Relaxed structures: BaCuTeO6

In BaCuTeO6, every Te atom was replaced by S or Se. Each began in the structure of BaCuTeO6, and the atoms and the lattice relaxed within its symmetry.

BaCuTeO6 (P312), relaxed in GAM (VASP):
{"group": "P312", "cell": {"a": 5.264, "c": 5.781}, "sites": [["Ba", "1a", 0, 0, 0], ["Cu", "1d", "1/3", "2/3", 0.5], ["O", "6l", 0.3978, 0.0116, 0.6928], ["Te", "1f", "2/3", "1/3", 0.5]]}

BaCuSO6 (P312), spin-polarized, relaxed in PBEsol (VASP):
{"group": "P312", "cell": {"a": 4.857, "c": 5.615}, "sites": [["Ba", "1a", 0, 0, 0], ["Cu", "1d", "1/3", "2/3", 0.5], ["O", "6l", 0.4071, 0.0437, 0.6736], ["S", "1f", "2/3", "1/3", 0.5]]}

BaCuSO6 (P312), spin-polarized, relaxed in GAM (VASP):
{"group": "P312", "cell": {"a": 4.996, "c": 5.628}, "sites": [["Ba", "1a", 0, 0, 0], ["Cu", "1d", "1/3", "2/3", 0.5], ["O", "6l", 0.4142, 0.0545, 0.6722], ["S", "1f", "2/3", "1/3", 0.5]]}

BaCuSeO6 (P312), relaxed in PBEsol (VASP):
{"group": "P312", "cell": {"a": 4.99, "c": 5.687}, "sites": [["Ba", "1a", 0, 0, 0], ["Cu", "1d", "1/3", "2/3", 0.5], ["O", "6l", 0.3998, 0.0195, 0.6859], ["Se", "1f", "2/3", "1/3", 0.5]]}

BaCuSeO6 (P312), relaxed in GAM (VASP):
{"group": "P312", "cell": {"a": 5.124, "c": 5.734}, "sites": [["Ba", "1a", 0, 0, 0], ["Cu", "1d", "1/3", "2/3", 0.5], ["O", "6l", 0.4058, 0.0278, 0.6854], ["Se", "1f", "2/3", "1/3", 0.5]]}

BaCuSeO6 (P312), held on the lattice of BaCuTeO6, relaxed in r2SCAN (VASP):
{"group": "P312", "cell": {"a": 5.14, "c": 5.785}, "sites": [["Ba", "1a", 0, 0, 0], ["Cu", "1d", "1/3", "2/3", 0.5], ["O", "6l", 0.406, 0.0246, 0.6809], ["Se", "1f", "2/3", "1/3", 0.5]]}

BaCuSeO6 (P312), held on the lattice of BaCuTeO6, relaxed in PBEsol (VASP):
{"group": "P312", "cell": {"a": 5.147, "c": 5.724}, "sites": [["Ba", "1a", 0, 0, 0], ["Cu", "1d", "1/3", "2/3", 0.5], ["O", "6l", 0.4055, 0.0233, 0.684], ["Se", "1f", "2/3", "1/3", 0.5]]}

BaCuSeO6 (P312), held on the lattice of BaCuTeO6, relaxed in GAM (VASP):
{"group": "P312", "cell": {"a": 5.263, "c": 5.782}, "sites": [["Ba", "1a", 0, 0, 0], ["Cu", "1d", "1/3", "2/3", 0.5], ["O", "6l", 0.41, 0.0322, 0.6833], ["Se", "1f", "2/3", "1/3", 0.5]]}
